Monoclinic Ag2InSe2S from first principles

The starting structure is a calculated one from the Open Quantum Materials Database.

Structure relaxed by r2SCAN in our DFT code. Also run on that structure: the hybrid HSE06 (our DFT code). Relaxed separately: PBEsol (our DFT code) and the machine-learned potential PET-OMat-S.

Computing times, on virtual CPUs of a shared AMD EPYC server
Method | k-points | One run
r2SCAN (our DFT code) | 5×5×5 | 2.8 min on 1 CPU
r2SCAN (VASP) | 5×5×5 | not given
PBEsol (our DFT code) | 5×5×5 | 2.4 min on 1 CPU
SCAN+rVV10 (VASP) | 5×5×5 | not given
r2SCAN+D3(BJ)-ATM (our DFT code) | 5×5×5 | 98 s on 1 CPU
HSE06 (our DFT code) | 5×5×5 | 2.2 min on 8 CPUs
PET-OMat-S | n/a | under 1 s on 1 CPU
One run is the wall time to compute the 12-atom cell from scratch, at fixed geometry with those k-points, plus any analysis of its bands, orbitals and charges, which differs between methods.

The formation energy's elemental references include the S8 molecule. HSE06 tends to make a metal's bands too wide and its moments too large, so a GGA is often nearer to measurement. The density of states is a broadened average over interpolated bands, and can be 20% or more from the value at the Fermi level itself.

Monoclinic, Cc (No. 9), with a = 7.247 Å, b = 12.662 Å, c = 7.180 Å, β = 108.1°
S 4a (0.108, 0.7457, 0.378)
Se 4a (0.112, 0.4151, 0.377), 4a (0.102, 0.0854, 0.379)
Ag 4a (0.003, 0.0908, 0.001), 4a (0.468, 0.2498, 0.016)
In 4a (0.477, 0.0871, 0.493)

At 0 K, PBEsol finds no imaginary vibration at the zone centre.

Property | r2SCAN | HSE06 | PBEsol | PET-OMat-S
Formation energy (eV/atom) | −0.341 | n/a | −0.224 | −0.258
Volume per atom (Å³) | 26.09 | n/a | 25.25 | 26.81
Bulk modulus (GPa) | n/a | n/a | 59 | 48
Density of states within 0.4 eV of E_F (states/eV per atom) | 0.52 | 0.45 | 0.49 | n/a
Shear modulus (GPa) | n/a | n/a | 10 | 9
Debye temperature from elasticity (K) | n/a | n/a | 154 | 147
Highest phonon at Γ (cm⁻¹) | n/a | n/a | 297 | 278

It has no band gap in r2SCAN, and the states at the Fermi level are mainly Se p and Ag d. It has none in HSE06 either.